Relaxed structures: Y4Sc3

In Y4Sc3, every Sc atom was replaced by Er or Hf. Each began in the structure of Y4Sc3, and the atoms and the lattice relaxed within its symmetry.

Y4Sc3 (I4/mmm), relaxed in BEEF-vdW (VASP):
{"group": "I4/mmm", "cell": {"a": 3.482, "c": 33.275}, "sites": [["Sc", "2a", 0, 0, 0], ["Sc", "4e", 0, 0, 0.2812], ["Y", "4e", 0, 0, 0.1483], ["Y", "4e", 0, 0, 0.4299]]}

Y4Sc3 (I4/mmm), relaxed in LDA (VASP):
{"group": "I4/mmm", "cell": {"a": 3.359, "c": 32.599}, "sites": [["Sc", "2a", 0, 0, 0], ["Sc", "4e", 0, 0, 0.2817], ["Y", "4e", 0, 0, 0.1476], ["Y", "4e", 0, 0, 0.4298]]}

Y4Hf3 (I4/mmm), relaxed in BEEF-vdW (VASP):
{"group": "I4/mmm", "cell": {"a": 3.325, "c": 34.723}, "sites": [["Hf", "2a", 0, 0, 0], ["Hf", "4e", 0, 0, 0.2795], ["Y", "4e", 0, 0, 0.1505], ["Y", "4e", 0, 0, 0.4324]]}

Y4Hf3 (I4/mmm), relaxed in LDA (VASP):
{"group": "I4/mmm", "cell": {"a": 3.242, "c": 33.365}, "sites": [["Hf", "2a", 0, 0, 0], ["Hf", "4e", 0, 0, 0.28], ["Y", "4e", 0, 0, 0.1503], ["Y", "4e", 0, 0, 0.4324]]}

Y4Hf3 (I4/mmm), relaxed in HSEsol (our DFT code) (doubtful: it relaxed to a cell whose proportions differ from the given one's by over 8%):
{"group": "I4/mmm", "cell": {"a": 3.245, "c": 36.56}, "sites": [["Hf", "2a", 0, 0, 0], ["Hf", "4e", 0, 0, 0.2775], ["Y", "4e", 0, 0, 0.1489], ["Y", "4e", 0, 0, 0.4347]]}
